Relaxed structures: Ba3HfTi2O9

In Ba3HfTi2O9, every Ti atom was replaced by Zr or Sn. Each began in the structure of Ba3HfTi2O9, and the atoms and the lattice relaxed within its symmetry.

Ba3HfZr2O9 (Cmmm), relaxed in PBE (VASP):
{"group": "Cmmm", "cell": {"a": 5.974, "b": 17.923, "c": 4.224}, "sites": [["Ba", "2c", 0, 0.5, 0.5], ["Ba", "4j", 0, 0.1663, 0.5], ["Hf", "2a", 0, 0, 0], ["O", "2d", 0, 0, 0.5], ["O", "4e", 0.25, 0.25, 0], ["O", "4j", 0, 0.3339, 0.5], ["O", "8p", 0.2483, 0.0828, 0], ["Zr", "4i", 0, 0.3337, 0]]}

Ba3HfZr2O9 (Cmmm), held on the lattice of Ba3HfTi2O9, relaxed in PBE (VASP):
{"group": "Cmmm", "cell": {"a": 5.774, "b": 17.318, "c": 4.108}, "sites": [["Ba", "2c", 0, 0.5, 0.5], ["Ba", "4j", 0, 0.1665, 0.5], ["Hf", "2a", 0, 0, 0], ["O", "2d", 0, 0, 0.5], ["O", "4e", 0.25, 0.25, 0], ["O", "4j", 0, 0.3337, 0.5], ["O", "8p", 0.2486, 0.0828, 0], ["Zr", "4i", 0, 0.3337, 0]]}
